Relaxed structures: CdZn7O8

In CdZn7O8, every Zn atom was replaced by Mg, Co or Cu. Each began in the structure of CdZn7O8, and the atoms and the lattice relaxed within its symmetry.

CdZn7O8 (P3m1), relaxed in r2SCAN (VASP):
{"group": "P3m1", "cell": {"a": 3.273, "c": 21.377}, "sites": [["Cd", "1a", 0, 0, 0.6283], ["O", "1a", 0, 0, 0.2178], ["O", "1a", 0, 0, 0.4604], ["O", "1a", 0, 0, 0.7322], ["O", "1a", 0, 0, 0.9749], ["O", "1c", "2/3", "1/3", 0.0965], ["O", "1c", "2/3", "1/3", 0.3391], ["O", "1c", "2/3", "1/3", 0.5807], ["O", "1c", "2/3", "1/3", 0.8535], ["Zn", "1a", 0, 0, 0.1255], ["Zn", "1a", 0, 0, 0.3681], ["Zn", "1a", 0, 0, 0.8824], ["Zn", "1c", "2/3", "1/3", 0.004], ["Zn", "1c", "2/3", "1/3", 0.2467], ["Zn", "1c", "2/3", "1/3", 0.4895], ["Zn", "1c", "2/3", "1/3", 0.761]]}

CdMg7O8 (P3m1), relaxed in r2SCAN (VASP):
{"group": "P3m1", "cell": {"a": 3.301, "c": 20.878}, "sites": [["Cd", "1a", 0, 0, 0.6279], ["Mg", "1a", 0, 0, 0.124], ["Mg", "1a", 0, 0, 0.366], ["Mg", "1a", 0, 0, 0.882], ["Mg", "1c", "2/3", "1/3", 0.003], ["Mg", "1c", "2/3", "1/3", 0.2451], ["Mg", "1c", "2/3", "1/3", 0.4871], ["Mg", "1c", "2/3", "1/3", 0.761], ["O", "1a", 0, 0, 0.2185], ["O", "1a", 0, 0, 0.4604], ["O", "1a", 0, 0, 0.7355], ["O", "1a", 0, 0, 0.9764], ["O", "1c", "2/3", "1/3", 0.0974], ["O", "1c", "2/3", "1/3", 0.3395], ["O", "1c", "2/3", "1/3", 0.5814], ["O", "1c", "2/3", "1/3", 0.8555]]}

CdMg7O8 (P3m1), relaxed in PBEsol (VASP):
{"group": "P3m1", "cell": {"a": 3.313, "c": 20.849}, "sites": [["Cd", "1a", 0, 0, 0.6282], ["Mg", "1a", 0, 0, 0.1237], ["Mg", "1a", 0, 0, 0.3661], ["Mg", "1a", 0, 0, 0.8814], ["Mg", "1c", "2/3", "1/3", 0.0025], ["Mg", "1c", "2/3", "1/3", 0.2449], ["Mg", "1c", "2/3", "1/3", 0.4875], ["Mg", "1c", "2/3", "1/3", 0.7602], ["O", "1a", 0, 0, 0.2186], ["O", "1a", 0, 0, 0.461], ["O", "1a", 0, 0, 0.7354], ["O", "1a", 0, 0, 0.9763], ["O", "1c", "2/3", "1/3", 0.0974], ["O", "1c", "2/3", "1/3", 0.3398], ["O", "1c", "2/3", "1/3", 0.5825], ["O", "1c", "2/3", "1/3", 0.8552]]}

CdCo7O8 (P3m1), spin-polarized, not the ground state, relaxed in PBEsol (VASP):
{"group": "P3m1", "cell": {"a": 3.148, "c": 21.303}, "sites": [["Cd", "1a", 0, 0, 0.6301], ["Co", "1a", 0, 0, 0.1258], ["Co", "1a", 0, 0, 0.3664], ["Co", "1a", 0, 0, 0.8857], ["Co", "1c", "2/3", "1/3", 0.0058], ["Co", "1c", "2/3", "1/3", 0.2461], ["Co", "1c", "2/3", "1/3", 0.4863], ["Co", "1c", "2/3", "1/3", 0.7669], ["O", "1a", 0, 0, 0.2163], ["O", "1a", 0, 0, 0.4566], ["O", "1a", 0, 0, 0.735], ["O", "1a", 0, 0, 0.9766], ["O", "1c", "2/3", "1/3", 0.0965], ["O", "1c", "2/3", "1/3", 0.3364], ["O", "1c", "2/3", "1/3", 0.5732], ["O", "1c", "2/3", "1/3", 0.857]]}

CdCu7O8 (P3m1), relaxed in PBEsol (VASP):
{"group": "P3m1", "cell": {"a": 3.144, "c": 21.685}, "sites": [["Cd", "1a", 0, 0, 0.6316], ["Cu", "1a", 0, 0, 0.1271], ["Cu", "1a", 0, 0, 0.3691], ["Cu", "1a", 0, 0, 0.8851], ["Cu", "1c", "2/3", "1/3", 0.0063], ["Cu", "1c", "2/3", "1/3", 0.2479], ["Cu", "1c", "2/3", "1/3", 0.4904], ["Cu", "1c", "2/3", "1/3", 0.7642], ["O", "1a", 0, 0, 0.2155], ["O", "1a", 0, 0, 0.4569], ["O", "1a", 0, 0, 0.7322], ["O", "1a", 0, 0, 0.9733], ["O", "1c", "2/3", "1/3", 0.0944], ["O", "1c", "2/3", "1/3", 0.3361], ["O", "1c", "2/3", "1/3", 0.5775], ["O", "1c", "2/3", "1/3", 0.853]]}
